Crystal record: Ga4NAs2Bi (R3m)

This crystal was built from Ga4NAs2Sb (R3m; itself made from GaAs by substitution) by replacing Sb by Bi.

r2SCAN: meta-GGA DFT (VASP), gave the structure
PBEsol: plane-wave DFT (VASP), relaxed for itself
PET-OMat-S: machine-learned potential, relaxed for itself

Computing times, on virtual CPUs of a shared AMD EPYC server
Method | k-points | One run
r2SCAN (VASP) | 11×11×11 | 3.9 min on 16 CPUs
PBEsol (VASP) | 11×11×11 | 2.3 min on 8 CPUs
PET-OMat-S | n/a | under 1 s on 1 CPU
One run is the wall time to compute the 8-atom cell from scratch, at fixed geometry with those k-points, plus any analysis of its bands, orbitals and charges, which differs between methods.

A machine-learned potential finds that this structure, once disturbed, distorts and gains at least 79 meV per atom. The density of states is a broadened average over interpolated bands, and can be 20% or more from the value at the Fermi level itself.

Property | r2SCAN | PBEsol | PET-OMat-S
Formation energy (eV/atom) | −0.059 | 0.010 | 0.012
Volume per atom (Å³) | 21.88 | 21.72 | 22.79
Bulk modulus (GPa) | n/a | n/a | 54
Density of states at E_F (states/eV per atom) | 0.15 | 0.17 | n/a

It has no band gap in r2SCAN.

At 0 K, PET-OMat-S finds it unstable, with imaginary vibration in a supercell of 32 atoms (down to 68i cm⁻¹).

Trigonal, R3m (No. 160, hexagonal axes), with a = 3.924 Å, c = 39.394 Å
N 3a (0, 0, 0.5661)
Ga 3a (0, 0, 0.9950), 3a (0, 0, 0.2442), 3a (0, 0, 0.5178), 3a (0, 0, 0.7460)
As 3a (0, 0, 0.0579), 3a (0, 0, 0.3072)
Bi 3a (0, 0, 0.8158)